Relaxed structures: CdHfO3

The Cd and Hf atoms of CdHfO3 were arranged in different patterns on the sites that they share. All patterns used one cell of 20 atoms with 8 of these sites, and the atoms and the lattice relaxed.

CdHfO3 (R3c), R3 order with 100% unlike pairs, relaxed in HSE06 (VASP) (doubtful: two programs disagree under PBEsol):
{"group": "R3c", "cell": {"a": 5.529, "c": 14.365}, "sites": [["Cd", "6a", 0, 0, 0.3757], ["Hf", "6a", 0, 0, 0.1492], ["O", "18b", 0.0106, 0.3994, 0.4084]]}

CdHfO3 (R3c), R3 order with 100% unlike pairs, relaxed in PBEsol (GPAW) (doubtful: two programs disagree under PBEsol):
{"group": "R3c", "cell": {"a": 5.528, "c": 14.392}, "sites": [["Cd", "6a", 0, 0, 0.1254], ["Hf", "6a", 0, 0, 0.3508], ["O", "18b", 0.0621, 0.3456, 0.9246]]}

CdHfO3 (R3c), R3 order with 100% unlike pairs, relaxed in r2SCAN (VASP) (doubtful: two programs disagree under PBEsol):
{"group": "R3c", "cell": {"a": 5.541, "c": 14.324}, "sites": [["Cd", "6a", 0, 0, 0.3762], ["Hf", "6a", 0, 0, 0.1489], ["O", "18b", 0.0107, 0.3998, 0.4083]]}

CdHfO3 (R3), R3 order with 88% unlike pairs, relaxed in HSE06 (VASP) (doubtful: two programs disagree under PBEsol):
{"group": "R3", "cell": {"a": 5.541, "c": 29.092}, "sites": [["Cd", "3a", 0, 0, 0.1871], ["Cd", "3a", 0, 0, 0.4359], ["Cd", "3a", 0, 0, 0.5723], ["Cd", "3a", 0, 0, 0.6835], ["Hf", "3a", 0, 0, 0.074], ["Hf", "3a", 0, 0, 0.326], ["Hf", "3a", 0, 0, 0.8213], ["Hf", "3a", 0, 0, 0.9268], ["O", "9b", 0.0147, 0.6738, 0.9574], ["O", "9b", 0.0606, 0.3488, 0.0391], ["O", "9b", 0.0647, 0.7163, 0.7875], ["O", "9b", 0.0722, 0.3915, 0.5404]]}

CdHfO3 (R3), R3 order with 88% unlike pairs, relaxed in PBEsol (GPAW) (doubtful: two programs disagree under PBEsol):
{"group": "R3", "cell": {"a": 5.536, "c": 29.097}, "sites": [["Cd", "3a", 0, 0, 0.3178], ["Cd", "3a", 0, 0, 0.4283], ["Cd", "3a", 0, 0, 0.5643], ["Cd", "3a", 0, 0, 0.8131], ["Hf", "3a", 0, 0, 0.0729], ["Hf", "3a", 0, 0, 0.1788], ["Hf", "3a", 0, 0, 0.674], ["Hf", "3a", 0, 0, 0.926], ["O", "9b", 0.0017, 0.6758, 0.7092], ["O", "9b", 0.0121, 0.2766, 0.1261], ["O", "9b", 0.0162, 0.3903, 0.2942], ["O", "9b", 0.0172, 0.6227, 0.5455]]}

CdHfO3 (R3), R3 order with 88% unlike pairs, relaxed in r2SCAN (VASP) (doubtful: two programs disagree under PBEsol):
{"group": "R3", "cell": {"a": 5.55, "c": 29.028}, "sites": [["Cd", "3a", 0, 0, 0.3168], ["Cd", "3a", 0, 0, 0.4276], ["Cd", "3a", 0, 0, 0.5636], ["Cd", "3a", 0, 0, 0.8128], ["Hf", "3a", 0, 0, 0.0731], ["Hf", "3a", 0, 0, 0.1789], ["Hf", "3a", 0, 0, 0.674], ["Hf", "3a", 0, 0, 0.9262], ["O", "9b", 0.0062, 0.6805, 0.7093], ["O", "9b", 0.0146, 0.2756, 0.1263], ["O", "9b", 0.0154, 0.6169, 0.5459], ["O", "9b", 0.0157, 0.3942, 0.2942]]}

CdHfO3 (R32), R3 order with 12% unlike pairs, relaxed in HSE06 (VASP):
{"group": "R32", "cell": {"a": 5.587, "c": 30.662}, "sites": [["Cd", "6c", 0, 0, 0.0503], ["Cd", "6c", 0, 0, 0.3145], ["Hf", "6c", 0, 0, 0.2018], ["Hf", "6c", 0, 0, 0.45], ["O", "9d", 0, 0.7123, 0], ["O", "9e", 0, 0.7048, 0.5], ["O", "18f", 0.0223, 0.3834, 0.9052]]}

CdHfO3 (R32), R3 order with 12% unlike pairs, relaxed in PBEsol (GPAW):
{"group": "R32", "cell": {"a": 5.588, "c": 30.115}, "sites": [["Cd", "6c", 0, 0, 0.1843], ["Cd", "6c", 0, 0, 0.4491], ["Hf", "6c", 0, 0, 0.0511], ["Hf", "6c", 0, 0, 0.2983], ["O", "9d", 0, 0.7049, 0], ["O", "9e", 0, 0.7133, 0.5], ["O", "18f", 0.0213, 0.3096, 0.7398]]}

CdHfO3 (R32), R3 order with 12% unlike pairs, relaxed in r2SCAN (VASP):
{"group": "R32", "cell": {"a": 5.59, "c": 30.385}, "sites": [["Cd", "6c", 0, 0, 0.1866], ["Cd", "6c", 0, 0, 0.4493], ["Hf", "6c", 0, 0, 0.0507], ["Hf", "6c", 0, 0, 0.2985], ["O", "9d", 0, 0.7042, 0], ["O", "9e", 0, 0.7117, 0.5], ["O", "18f", 0.0231, 0.3827, 0.4057]]}
